Rb4KF5 (I4/mmm)

The starting structure is a calculated one from the Alexandria database (agm003652381).

We optimised the atoms and lattice with plane-wave HSE06, keeping the symmetry. We then ran the hybrid HISS+SOC on the result. For comparison we relaxed it with r2SCAN and r2SCAN+SOC.

Computing times, on virtual CPUs of a shared Intel Xeon server
Method | k-points | One run
HSE06 | 6×6×6 | 58 s on 6 CPUs
r2SCAN | 6×6×6 | 96 s on 1 CPU
r2SCAN+SOC | 6×6×6 | 89 s on 2 CPUs
HISS+SOC | 4×4×4 | 3.8 min on 6 CPUs
One run is the wall time to compute the 10-atom cell from scratch, at fixed geometry with those k-points, plus any analysis of its bands, orbitals and charges, which differs between methods. Semilocal runs correct the energies, forces and stresses of HISS+SOC for a coarse k-mesh, and a single run's time leaves them out.

HISS is a doubly range-separated hybrid on PBE, with exact exchange only at middle range.

The crystal is tetragonal (I4/mmm). Its primitive cell in fractional coordinates:
a, b, c = 3.986, 3.986, 14.345 Å; α, β, γ = 97.99°, 82.01°, 90°
F 0.5 0.5 0
F 0.0962 0.9038 0.8076
F 0.9038 0.0962 0.1924
F 0.3002 0.6998 0.3995
F 0.6998 0.3002 0.6005
K 0 0 0
Rb 0.199 0.801 0.602
Rb 0.801 0.199 0.398
Rb 0.4019 0.5981 0.1961
Rb 0.5981 0.4019 0.8039

Rb has 6 F at 2.76 to 2.89 Å; K has 6 F at 2.71 to 2.82 Å.

At 0 K, PBEsol in a DFT program finds no imaginary vibration at the zone centre.

Property | HSE06 | r2SCAN | r2SCAN+SOC | HISS+SOC
Band gap (eV) | 7.56 | 6.40 | 6.39 | 8.60
Formation energy (eV/atom) | −2.735 | −2.878 | −2.878 | n/a
Volume per atom (Å³) | 22.35 | 21.72 | 21.72 | n/a
Harmonic-mean electron mass (m_e) | n/a | 0.491 | n/a | 0.500

In HSE06 the gap is indirect.